Relaxed structures: W2Re2SSe7

One point defect at a time was put into W2Re2SSe7: W-on-Se antisite (site 3 of 7); Se vacancy (site 6 of 7); F interstitial. The perfect cell has 24 atoms. Its lattice was held, and the atoms relaxed.

W2Re2SSe7 (P1), relaxed in r2SCAN+rVV10:
24
Lattice="0 6.4872 0 1.1824 3.2436 -5.5972 -12.1746 -1.6218 -5.445" pbc="T T T"
W -8.005 3.244 -9.307
W -8.005 6.488 -9.307
Se -9.897 1.622 -8.896
Se -9.897 4.866 -8.896
Se -6.445 4.866 -8.163
Se -6.445 8.109 -8.163
Re -8.535 1.622 -6.818
Re -8.535 4.865 -6.818
Se -10.31 0 -6.037
Se -10.31 3.244 -6.037
Se -3.806 1.622 -5.656
Se -3.806 4.866 -5.656
Se -7.223 3.244 -5.389
Se -7.223 6.487 -5.389
Se -0.712 4.865 -5.014
Se -0.712 8.109 -5.014
Re -2.484 3.244 -4.228
Re -2.484 6.487 -4.228
S -4.397 -0.001 -2.852
S -4.397 3.243 -2.852
Se -1.119 3.243 -2.15
Se -1.119 6.486 -2.15
W -3.02 1.621 -1.742
W -3.02 4.864 -1.742

W2Re2SSe7 (P1), relaxed in rVV10:
24
Lattice="0 6.5801 0 1.2033 3.29 -5.6844 -12.2268 -1.645 -5.4955" pbc="T T T"
W -8.025 3.29 -9.42
W -8.025 6.581 -9.42
Se -9.961 1.646 -9.015
Se -9.961 4.936 -9.015
Se -6.425 4.935 -8.262
Se -6.425 8.225 -8.262
Re -8.562 1.645 -6.906
Re -8.562 4.935 -6.906
Se -10.372 0.001 -6.104
Se -10.372 3.291 -6.104
Se -3.838 1.645 -5.74
Se -3.838 4.935 -5.74
Se -7.226 3.29 -5.443
Se -7.226 6.58 -5.443
Se -0.683 4.935 -5.085
Se -0.683 8.225 -5.085
Re -2.49 3.29 -4.281
Re -2.49 6.58 -4.281
S -4.436 0 -2.888
S -4.436 3.29 -2.888
Se -1.09 3.289 -2.169
Se -1.09 6.579 -2.169
W -3.034 1.645 -1.765
W -3.034 4.935 -1.765

A neutral W-on-Se antisite (site 3 of 7) in W2Re2SSe7 (P1), 24-atom cell, relaxed in r2SCAN+rVV10:
24
Lattice="0 6.4872 0 1.1824 3.2436 -5.5972 -12.1746 -1.6218 -5.445" pbc="T T T"
W -7.911 3.03 -9.225
W -7.927 6.622 -9.139
Se -9.933 1.6 -8.75
Se -9.678 4.811 -8.721
Se -6.518 4.807 -8.046
Se -6.256 8.093 -7.876
Re -8.459 1.698 -6.724
Re -8.499 4.79 -6.509
Se -10.227 0.024 -5.922
Se -3.888 4.875 -5.926
W -3.625 1.664 -5.759
Se -10.296 3.198 -5.834
Se -0.79 4.88 -5.27
Se -7.149 6.517 -5.275
Se -7.121 3.189 -5.174
Se -1.003 8.136 -5.175
Re -2.604 3.391 -4.291
Re -2.603 6.38 -4.308
S -4.548 0.006 -3.002
S -4.535 3.286 -2.965
Se -1.125 3.261 -2.28
Se -1.1 6.518 -2.31
W -3.077 1.625 -2.038
W -3.033 4.907 -1.987

A neutral W-on-Se antisite (site 3 of 7) in W2Re2SSe7 (P1), 24-atom cell, relaxed in rVV10:
24
Lattice="0 6.5801 0 1.2033 3.29 -5.6844 -12.2268 -1.645 -5.4955" pbc="T T T"
W -7.962 3.103 -9.385
W -7.973 6.704 -9.326
Se -10.008 1.626 -8.921
Se -9.774 4.891 -8.877
Se -6.525 4.889 -8.181
Se -6.284 8.21 -8.048
Re -8.514 1.707 -6.85
Re -8.557 4.866 -6.637
Se -10.325 0.022 -6.032
Se -10.39 3.245 -5.964
Se -3.896 4.944 -5.966
W -3.637 1.684 -5.766
Se -7.168 6.607 -5.367
Se -7.137 3.235 -5.286
Se -0.731 4.949 -5.294
Se -0.916 8.248 -5.189
Re -2.576 3.436 -4.302
Re -2.578 6.47 -4.318
S -4.561 0.002 -2.995
S -4.547 3.331 -2.962
Se -1.051 6.604 -2.278
Se -1.075 3.309 -2.249
W -3.066 1.647 -2.016
W -3.031 4.973 -1.951

A neutral Se vacancy (site 6 of 7) in W2Re2SSe7 (P1), 24-atom cell, relaxed in r2SCAN+rVV10:
23
Lattice="0 6.4872 0 1.1824 3.2436 -5.5972 -12.1746 -1.6218 -5.445" pbc="T T T"
W -7.945 3.095 -9.47
W -7.943 6.654 -9.471
Se -9.71 4.875 -8.819
Se -9.841 1.63 -8.731
Se -6.6 4.875 -8.173
Re -8.664 1.625 -6.556
Re -8.57 4.872 -6.579
Se -10.405 -0.013 -5.983
Se -10.403 3.267 -5.984
Se -3.816 1.588 -5.715
Se -3.813 4.887 -5.701
Se -7.109 3.259 -5.377
Se -7.11 6.481 -5.373
Se -0.723 4.89 -5.053
Se -0.717 8.073 -5.06
Re -2.484 3.231 -4.346
Re -2.512 6.488 -4.209
S -4.472 -0.005 -2.889
S -4.352 3.235 -2.899
Se -1.175 3.235 -2.225
Se -1.084 6.483 -2.171
W -3.028 1.559 -1.779
W -3.024 4.916 -1.786

A neutral Se vacancy (site 6 of 7) in W2Re2SSe7 (P1), 24-atom cell, relaxed in rVV10:
23
Lattice="0 6.5801 0 1.2033 3.29 -5.6844 -12.2268 -1.645 -5.4955" pbc="T T T"
W -7.96 3.146 -9.582
W -7.95 6.76 -9.578
Se -9.754 4.955 -8.923
Se -9.898 1.658 -8.846
Se -6.583 4.955 -8.26
Re -8.683 1.609 -6.641
Re -8.592 4.95 -6.642
Se -10.48 -0.023 -6.04
Se -10.451 3.301 -6.05
Se -3.853 1.641 -5.833
Se -3.832 4.933 -5.767
Se -7.111 3.285 -5.439
Se -7.093 6.564 -5.405
Se -0.678 8.219 -5.161
Se -0.721 4.935 -5.114
Re -2.509 3.242 -4.33
Re -2.513 6.622 -4.32
S -4.467 0.008 -2.936
S -4.456 3.276 -2.936
Se -1.103 3.279 -2.22
Se -1.094 6.585 -2.222
W -3.044 1.636 -1.811
W -3.036 4.938 -1.844

A neutral F interstitial in W2Re2SSe7 (P1), 24-atom cell, relaxed in r2SCAN+rVV10:
25
Lattice="0 6.4872 0 1.1824 3.2436 -5.5972 -12.1746 -1.6218 -5.445" pbc="T T T"
W -8.051 3.159 -9.379
W -8.053 6.568 -9.382
Se -9.994 1.621 -8.941
Se -9.87 4.863 -8.894
Se -6.634 4.864 -8.154
Se -6.446 8.105 -8.189
Re -8.581 1.62 -6.891
Re -8.689 4.864 -6.714
Se -10.403 0.053 -6.062
Se -10.404 3.188 -6.065
Se -3.75 1.603 -5.673
Se -3.751 4.892 -5.625
Se -7.269 3.238 -5.432
Se -7.27 6.49 -5.431
Se -0.654 4.895 -4.98
Se -0.604 8.089 -4.979
Re -2.4 3.218 -4.308
Re -2.423 6.524 -4.191
F -5.867 1.628 -4.116
S -4.325 -0.026 -2.797
S -4.244 3.264 -2.819
Se -1.091 3.231 -2.176
Se -1.028 6.499 -2.122
W -2.955 1.586 -1.69
W -2.914 4.896 -1.669

A neutral F interstitial in W2Re2SSe7 (P1), 24-atom cell, relaxed in rVV10:
25
Lattice="0 6.5801 0 1.2033 3.29 -5.6844 -12.2268 -1.645 -5.4955" pbc="T T T"
W -8.07 3.195 -9.5
W -8.071 6.672 -9.501
Se -10.058 1.645 -9.059
Se -9.921 4.933 -9.014
Se -6.626 4.934 -8.258
Se -6.422 8.222 -8.286
Re -8.607 1.645 -6.975
Re -8.717 4.934 -6.795
Se -10.467 0.053 -6.132
Se -10.469 3.237 -6.134
Se -3.78 1.63 -5.753
Se -3.79 4.954 -5.713
Se -7.27 3.288 -5.488
Se -7.272 6.581 -5.488
Se -0.622 4.957 -5.053
Se -0.576 8.208 -5.044
Re -2.41 3.269 -4.348
Re -2.428 6.607 -4.26
F -5.877 1.65 -4.167
S -4.35 -0.03 -2.831
S -4.287 3.315 -2.847
Se -1.062 3.279 -2.187
Se -1.011 6.591 -2.147
W -2.971 1.616 -1.712
W -2.929 4.959 -1.685
